Relaxed structures: Ge2SbAuTe5

In Ge2SbAuTe5, every Ge atom was replaced by Sn or Pb. Each began in the structure of Ge2SbAuTe5, and the atoms and the lattice relaxed within its symmetry.

Ge2SbAuTe5 (P3m1), relaxed in PBEsol (GPAW):
{"group": "P3m1", "cell": {"a": 4.172, "c": 15.779}, "sites": [["Au", "1a", 0, 0, 0.3231], ["Ge", "1b", "1/3", "2/3", 0.9007], ["Ge", "1c", "2/3", "1/3", 0.1153], ["Sb", "1a", 0, 0, 0.6663], ["Te", "1a", 0, 0, 0.0103], ["Te", "1b", "1/3", "2/3", 0.2203], ["Te", "1b", "1/3", "2/3", 0.5542], ["Te", "1c", "2/3", "1/3", 0.4116], ["Te", "1c", "2/3", "1/3", 0.7982]]}

Sn2SbAuTe5 (P3m1), unstable to distortion according to a learned potential, relaxed in PBEsol (GPAW):
{"group": "P3m1", "cell": {"a": 4.273, "c": 16.322}, "sites": [["Au", "1a", 0, 0, 0.3355], ["Sb", "1a", 0, 0, 0.6554], ["Sn", "1b", "1/3", "2/3", 0.8921], ["Sn", "1c", "2/3", "1/3", 0.1247], ["Te", "1a", 0, 0, 0.0101], ["Te", "1b", "1/3", "2/3", 0.2356], ["Te", "1b", "1/3", "2/3", 0.5515], ["Te", "1c", "2/3", "1/3", 0.4144], ["Te", "1c", "2/3", "1/3", 0.7808]]}

Pb2SbAuTe5 (P3m1), unstable to distortion according to a learned potential, relaxed in PBEsol (GPAW):
{"group": "P3m1", "cell": {"a": 4.303, "c": 16.679}, "sites": [["Au", "1a", 0, 0, 0.3394], ["Pb", "1b", "1/3", "2/3", 0.8889], ["Pb", "1c", "2/3", "1/3", 0.1265], ["Sb", "1a", 0, 0, 0.6523], ["Te", "1a", 0, 0, 0.0086], ["Te", "1b", "1/3", "2/3", 0.2461], ["Te", "1b", "1/3", "2/3", 0.551], ["Te", "1c", "2/3", "1/3", 0.4174], ["Te", "1c", "2/3", "1/3", 0.7697]]}

Sn2SbAuTe5 (P3m1), held on the lattice of Ge2SbAuTe5, relaxed in PBEsol (GPAW):
{"group": "P3m1", "cell": {"a": 4.172, "c": 15.778}, "sites": [["Au", "1a", 0, 0, 0.3341], ["Sb", "1a", 0, 0, 0.6559], ["Sn", "1b", "1/3", "2/3", 0.892], ["Sn", "1c", "2/3", "1/3", 0.1239], ["Te", "1a", 0, 0, 0.0098], ["Te", "1b", "1/3", "2/3", 0.2356], ["Te", "1b", "1/3", "2/3", 0.5491], ["Te", "1c", "2/3", "1/3", 0.4188], ["Te", "1c", "2/3", "1/3", 0.7806]]}
